Relaxed structures: MgZn4Se2Te3

In MgZn4Se2Te3, every Mg atom was replaced by Be or Hg. Each began in the structure of MgZn4Se2Te3, and the atoms and the lattice relaxed within its symmetry.

MgZn4Se2Te3 (R3m), relaxed in HSE06 (VASP):
{"group": "R3m", "cell": {"a": 4.251, "c": 52.495}, "sites": [["Mg", "3a", 0, 0, 0.999], ["Se", "3a", 0, 0, 0.2464], ["Se", "3a", 0, 0, 0.8524], ["Te", "3a", 0, 0, 0.0522], ["Te", "3a", 0, 0, 0.4541], ["Te", "3a", 0, 0, 0.6439], ["Zn", "3a", 0, 0, 0.1994], ["Zn", "3a", 0, 0, 0.4037], ["Zn", "3a", 0, 0, 0.5934], ["Zn", "3a", 0, 0, 0.8054]]}

BeZn4Se2Te3 (R3m), relaxed in PBEsol (VASP):
{"group": "R3m", "cell": {"a": 4.11, "c": 50.329}, "sites": [["Be", "3a", 0, 0, 0.0018], ["Se", "3a", 0, 0, 0.1474], ["Se", "3a", 0, 0, 0.7506], ["Te", "3a", 0, 0, 0.3499], ["Te", "3a", 0, 0, 0.5488], ["Te", "3a", 0, 0, 0.9536], ["Zn", "3a", 0, 0, 0.1958], ["Zn", "3a", 0, 0, 0.4022], ["Zn", "3a", 0, 0, 0.6005], ["Zn", "3a", 0, 0, 0.7993]]}

BeZn4Se2Te3 (R3m), relaxed in r2SCAN (VASP):
{"group": "R3m", "cell": {"a": 4.138, "c": 50.635}, "sites": [["Be", "3a", 0, 0, 0.9983], ["Se", "3a", 0, 0, 0.2493], ["Se", "3a", 0, 0, 0.8526], ["Te", "3a", 0, 0, 0.0466], ["Te", "3a", 0, 0, 0.4513], ["Te", "3a", 0, 0, 0.6499], ["Zn", "3a", 0, 0, 0.2007], ["Zn", "3a", 0, 0, 0.3995], ["Zn", "3a", 0, 0, 0.5976], ["Zn", "3a", 0, 0, 0.8042]]}

HgZn4Se2Te3 (R3m), relaxed in HSE06 (VASP):
{"group": "R3m", "cell": {"a": 4.276, "c": 52.589}, "sites": [["Hg", "3a", 0, 0, 0.0002], ["Se", "3a", 0, 0, 0.246], ["Se", "3a", 0, 0, 0.8522], ["Te", "3a", 0, 0, 0.053], ["Te", "3a", 0, 0, 0.4543], ["Te", "3a", 0, 0, 0.6431], ["Zn", "3a", 0, 0, 0.1991], ["Zn", "3a", 0, 0, 0.4039], ["Zn", "3a", 0, 0, 0.5928], ["Zn", "3a", 0, 0, 0.8054]]}

HgZn4Se2Te3 (R3m), relaxed in PBEsol (VASP):
{"group": "R3m", "cell": {"a": 4.229, "c": 52.122}, "sites": [["Hg", "3a", 0, 0, 0.0005], ["Se", "3a", 0, 0, 0.2459], ["Se", "3a", 0, 0, 0.8522], ["Te", "3a", 0, 0, 0.0534], ["Te", "3a", 0, 0, 0.4544], ["Te", "3a", 0, 0, 0.6427], ["Zn", "3a", 0, 0, 0.1989], ["Zn", "3a", 0, 0, 0.4042], ["Zn", "3a", 0, 0, 0.5924], ["Zn", "3a", 0, 0, 0.8055]]}

HgZn4Se2Te3 (R3m), relaxed in r2SCAN (VASP):
{"group": "R3m", "cell": {"a": 4.256, "c": 52.45}, "sites": [["Hg", "3a", 0, 0, 0.0005], ["Se", "3a", 0, 0, 0.2457], ["Se", "3a", 0, 0, 0.8522], ["Te", "3a", 0, 0, 0.0534], ["Te", "3a", 0, 0, 0.4545], ["Te", "3a", 0, 0, 0.6426], ["Zn", "3a", 0, 0, 0.199], ["Zn", "3a", 0, 0, 0.4042], ["Zn", "3a", 0, 0, 0.5924], ["Zn", "3a", 0, 0, 0.8055]]}
